Crystal record: SnAs3 (Pmm2)

This crystal was built from SnSb3 (Pmm2) by replacing Sb by As.

How was it computed?
The geometry is from PBEsol (our DFT code, 420 eV cutoff) under symmetry constraints. Values from the hybrid HSE06 (our DFT code), the machine-learned potential MACE-MPA-0 and r2SCAN (VASP) follow a separate relaxation.

Computing times, on virtual CPUs of a shared AMD EPYC server
Method | k-points | One run
PBEsol (our DFT code) | 10×7×10 | 39 s on 1 CPU
r2SCAN (VASP) | 10×7×10 | not given
HSE06 (our DFT code) | 8×6×8 | 64 s on 4 CPUs
HSEsol (our DFT code) | 8×6×8 | 60 s on 4 CPUs
RPA@r2SCAN (VASP) | n/a | not given
MACE-MPA-0 | n/a | under 1 s on 1 CPU
One run is the wall time to compute the 4-atom cell from scratch, at fixed geometry with those k-points, plus any analysis of its bands, orbitals and charges, which differs between methods. The RPA's time for a cell covers about twenty starts of its program, on the primitive cell and several k-meshes, which count as one run.

The Fermi velocity is from interpolated bands, which at times puts it 10 to 20% too low. HSE06 tends to make a metal's bands too wide and its moments too large, so a GGA is often nearer to measurement. The density of states is a broadened average over interpolated bands, and can be 20% or more from the value at the Fermi level itself.

Where are the atoms?
Orthorhombic, Pmm2 (No. 25), with a = 3.920 Å, b = 5.531 Å, c = 4.072 Å
Sn 1a (0, 0, 0.017)
As 1b (0, 1/2, 0.119), 1c (1/2, 0, 0.552), 1d (1/2, 1/2, 0.520)

What does the calculation predict?
Property | PBEsol | HSE06 | MACE-MPA-0 | r2SCAN
Formation energy (eV/atom) | 0.000 | 0.038 | 0.002 | 0.024
Volume per atom (Å³) | 22.07 | 22.39 | 23.90 | 23.33
Density of states at E_F (states/eV per atom) | 0.48 | 0.25 | n/a | 0.36
Highest phonon at Γ (cm⁻¹) | 189 | 236 | 207 | 228
Mean Fermi velocity (10⁵ m/s) | 5.9 | 9.0 | n/a | 6.1

It has no band gap in PBEsol. It has none in HSE06 or HSEsol either. With 14×10×13 k-points in place of 10×7×10, PBEsol gives a mean Fermi velocity of 7.6 × 10⁵ m/s.

What is known of its stability?
At 0 K, PBEsol finds it unstable, with imaginary vibration at the zone centre (down to 120i cm⁻¹). The RPA's numerical error is about 5 meV per atom in a crystal with a clear gap and 15 in one without, or at times three times that, so it doesn't resolve smaller differences. In RPA@r2SCAN (VASP), at the PBEsol geometry and so with some strain energy, this crystal's formation energy from the elements is 0.031 eV/atom.